Relaxed structures: PbSn2ZnS4

One point defect at a time was put into PbSn2ZnS4: S vacancy (site 4 of 4); Sn vacancy (3-fold site). The perfect cell has 32 atoms. Its lattice was held, and the atoms relaxed.

PbSn2ZnS4 (Cm), relaxed in HSE06:
{"group": "Cm", "cell": {"a": 15.525, "b": 3.979, "c": 6.898, "beta": 104.66}, "sites": [["Pb", "2a", 0.0051, 0, 0.0444], ["S", "2a", 0.095, 0.5, 0.7594], ["S", "2a", 0.1727, 0, 0.3561], ["S", "2a", 0.3774, 0.5, 0.6102], ["S", "2a", 0.4208, 0, 0.1928], ["Sn", "2a", 0.2063, 0, 0.7425], ["Sn", "2a", 0.2703, 0.5, 0.2532], ["Zn", "2a", 0.4524, 0, 0.5413]]}

PbSn2ZnS4 (started in Cm), relaxed in PBEsol:
32
Lattice="6.0844 -1.9852 6.3582 7.5415 5.9556 -0.0643 -1.4571 7.9409 6.4225" pbc="T T T"
S 5.782 3.97 1.43
Sn 3.953 1.985 1.578
S 1.393 3.971 2.42
S 8.934 5.956 2.355
Zn 7.647 3.97 2.807
Zn 7.647 7.941 2.807
S 3.972 1.986 4.145
S 3.972 5.957 4.145
Sn 2.306 3.971 4.915
Sn 9.848 5.956 4.85
Sn 2.306 7.942 4.915
S 7.627 3.971 5.101
S 7.627 7.941 5.101
S 0.086 5.956 5.166
Pb 6.012 1.985 6.12
Pb 6.012 5.955 6.12
Pb 6.012 9.926 6.12
S 11.866 5.955 7.788
S 4.325 3.97 7.852
Sn 10.037 3.97 7.937
S 4.325 7.94 7.852
Sn 10.037 7.94 7.937
Sn 2.496 5.955 8.001
S 7.477 5.956 8.778
S 7.477 9.926 8.778
Zn 6.19 3.97 9.229
Zn 6.19 7.941 9.229
S 10.057 7.942 10.503
S 10.057 11.912 10.503
Sn 8.391 9.927 11.273
S 6.17 7.941 11.524
Pb 4.554 5.955 12.542

A neutral S vacancy (site 4 of 4) in PbSn2ZnS4 (Cm), 32-atom cell, relaxed in HSE06:
31
Lattice="6.1675 -1.9895 6.5348 7.7606 5.9685 -0.1771 -1.5931 7.958 6.712" pbc="T T T"
S 6.012 3.916 1.488
Sn 4.229 1.924 1.593
S 9.104 5.986 2.443
S 1.288 3.972 2.607
Zn 7.892 3.96 2.852
Zn 7.782 7.934 2.889
S 4.081 2.034 4.193
S 4.071 6.046 4.18
Sn 2.837 8.335 4.522
Sn 10.185 6.061 4.825
Sn 2.335 4.052 4.968
S 7.867 3.869 5.212
S 7.484 8.045 5.211
S -0.151 5.853 5.416
Pb 5.682 9.995 5.573
Pb 6.079 1.974 6.242
Pb 6.17 5.98 6.304
S 12.121 5.918 7.96
Sn 10.443 3.896 8.135
S 4.357 7.85 8.145
S 4.232 3.912 8.39
Sn 10.284 7.825 8.403
Sn 2.508 5.883 8.463
S 7.442 5.967 9.036
S 7.552 9.897 9.157
Zn 6.206 3.995 9.642
Zn 6.179 7.968 9.59
S 10.143 11.964 10.897
Sn 8.283 10.063 11.581
S 6.031 7.987 11.922
Pb 4.602 5.941 13.013

A neutral S vacancy (site 4 of 4) in PbSn2ZnS4 (Cm), 32-atom cell, relaxed in PBEsol:
31
Lattice="6.0844 -1.9852 6.3582 7.5415 5.9556 -0.0643 -1.4571 7.9409 6.4225" pbc="T T T"
S 5.848 3.928 1.431
Sn 3.991 1.967 1.609
S 8.958 5.962 2.395
S 1.402 3.958 2.463
Zn 7.721 3.943 2.783
Zn 7.649 7.919 2.833
S 3.968 2.015 4.181
S 3.932 5.982 4.191
Sn 2.523 8.193 4.735
Sn 9.874 5.999 4.907
Sn 2.208 3.97 5.009
S 7.725 3.858 5.103
S 7.477 8.015 5.123
S 0.008 5.893 5.197
Pb 5.597 9.953 5.618
Pb 6.014 5.912 6.116
Pb 5.983 1.949 6.158
S 11.846 5.942 7.841
S 4.384 7.934 7.761
S 4.32 3.94 7.957
Sn 10.091 3.923 7.971
Sn 2.506 5.922 8.015
Sn 10.021 7.895 8.326
S 7.529 5.965 8.726
S 7.556 9.91 8.707
Zn 6.223 7.968 9.152
Zn 6.236 3.988 9.265
S 10.048 11.946 10.542
Sn 8.323 9.939 11.183
S 6.17 7.95 11.457
Pb 4.595 5.96 12.562

A neutral S vacancy (site 4 of 4) in PbSn2ZnS4 (Cm), 32-atom cell, relaxed in r2SCAN:
31
Lattice="6.1538 -1.9848 6.5287 7.7504 5.9543 -0.1835 -1.5965 7.9391 6.7122" pbc="T T T"
S 5.997 3.911 1.488
Sn 4.213 1.921 1.59
S 9.075 5.974 2.433
S 1.275 3.962 2.612
Zn 7.871 3.954 2.837
Zn 7.767 7.916 2.889
S 4.081 2.033 4.188
S 4.069 6.017 4.187
Sn 2.813 8.296 4.561
Sn 10.175 6.048 4.815
Sn 2.329 4.04 4.982
S 7.852 3.857 5.185
S 7.477 8.017 5.197
S -0.145 5.847 5.408
Pb 5.673 9.967 5.6
Pb 6.07 1.972 6.249
Pb 6.166 5.942 6.298
S 12.096 5.912 7.971
Sn 10.407 3.89 8.129
S 4.353 7.842 8.137
S 4.234 3.91 8.389
Sn 2.503 5.881 8.426
Sn 10.266 7.817 8.423
S 7.422 5.951 9.045
S 7.506 9.878 9.113
Zn 6.192 3.986 9.641
Zn 6.164 7.948 9.574
S 10.132 11.939 10.859
Sn 8.276 10.033 11.538
S 6.013 7.966 11.892
Pb 4.582 5.929 13.002

A neutral Sn vacancy (3-fold site) in PbSn2ZnS4 (Cm), 32-atom cell, relaxed in HSE06:
31
Lattice="6.1675 -1.9895 6.5348 7.7606 5.9685 -0.1771 -1.5931 7.958 6.712" pbc="T T T"
S 5.927 3.874 1.544
Sn 4.085 2.007 1.599
S 1.282 3.983 2.186
S 9.149 5.828 2.451
Zn 7.888 7.833 2.706
Zn 7.776 3.909 3.015
S 3.775 2.169 4.253
S 3.836 5.783 4.348
Sn 2.026 4.013 4.48
Sn 10.038 5.946 4.872
Sn 2.337 8.07 5.017
S 8.133 8.206 5.053
S 0.234 5.667 5.214
S 7.542 4.064 5.334
Pb 5.921 2.036 6.202
Pb 6.118 9.895 6.267
Pb 5.972 5.981 6.368
S 12.295 5.644 7.774
S 4.508 4.266 7.899
Sn 10.398 3.906 8.133
Sn 2.586 6.008 8.428
S 4.268 8.057 8.356
S 7.519 6.09 9.141
S 7.484 9.949 9.287
Zn 6.227 4.141 9.427
Zn 6.19 8.003 9.719
S 10.307 11.897 10.832
S 10.259 7.942 10.941
Sn 8.665 9.911 11.582
S 6.025 7.968 12.046
Pb 4.543 5.953 13.052

A neutral Sn vacancy (3-fold site) in PbSn2ZnS4 (Cm), 32-atom cell, relaxed in PBEsol:
31
Lattice="6.0844 -1.9852 6.3582 7.5415 5.9556 -0.0643 -1.4571 7.9409 6.4225" pbc="T T T"
S 5.772 3.959 1.458
Sn 3.91 2.014 1.595
S 1.41 3.982 2.375
S 8.967 5.899 2.377
Zn 7.686 7.908 2.789
Zn 7.629 3.929 2.855
S 3.905 2.008 4.169
S 3.992 6.004 4.176
Sn 2.353 7.998 4.846
Sn 2.183 4.009 4.856
Sn 9.827 5.918 4.869
S 0.086 5.892 5.141
S 7.738 8.023 5.098
S 7.61 3.956 5.159
Pb 5.907 9.916 6.094
Pb 5.897 1.989 6.177
Pb 6.01 5.94 6.184
S 4.421 4.07 7.712
S 11.976 5.878 7.721
Sn 10.108 4.069 7.939
S 4.304 7.964 7.901
Sn 2.562 5.881 7.981
S 7.481 5.975 8.79
S 7.44 9.932 8.804
Zn 6.173 4.027 9.195
Zn 6.193 7.944 9.248
S 10.021 7.919 10.493
S 10.054 11.848 10.51
Sn 8.416 9.845 11.204
S 6.167 7.937 11.555
Pb 4.543 5.963 12.61

A neutral Sn vacancy (3-fold site) in PbSn2ZnS4 (Cm), 32-atom cell, relaxed in r2SCAN:
31
Lattice="6.1538 -1.9848 6.5287 7.7504 5.9543 -0.1835 -1.5965 7.9391 6.7122" pbc="T T T"
Sn 4.074 2.004 1.598
S 5.918 3.87 1.556
S 1.249 3.973 2.211
S 9.113 5.82 2.455
Zn 7.857 7.816 2.725
Zn 7.76 3.895 3.01
S 3.778 2.155 4.253
S 3.854 5.787 4.338
Sn 2.017 4.009 4.51
Sn 10.035 5.916 4.873
Sn 2.373 8.056 4.993
S 8.093 8.171 5.067
S 0.201 5.687 5.212
S 7.538 4.044 5.317
Pb 5.906 2.02 6.204
Pb 6.103 9.88 6.261
Pb 5.989 5.979 6.368
S 12.259 5.658 7.796
S 4.485 4.246 7.896
Sn 10.37 3.915 8.129
Sn 2.573 5.991 8.402
S 4.26 8.037 8.353
S 7.486 6.068 9.121
S 7.454 9.92 9.267
Zn 6.194 4.124 9.42
Zn 6.17 7.98 9.708
S 10.295 11.871 10.807
S 10.278 7.917 10.857
Sn 8.672 9.871 11.552
S 5.995 7.945 12.02
Pb 4.536 5.928 13.057
